Relaxed structures: HgZnTe2

In HgZnTe2, every Hg atom was replaced by Mg, Cd or Pb. Each began in the structure of HgZnTe2, and the atoms and the lattice relaxed within its symmetry.

CdZnTe2 (R3m), held on the lattice of HgZnTe2, relaxed in PBE:
{"group": "R3m", "cell": {"a": 4.534, "c": 22.271}, "sites": [["Cd", "3a", 0, 0, 0.7488], ["Te", "3a", 0, 0, 0.1303], ["Te", "3a", 0, 0, 0.6205], ["Zn", "3a", 0, 0, 0.2505]]}
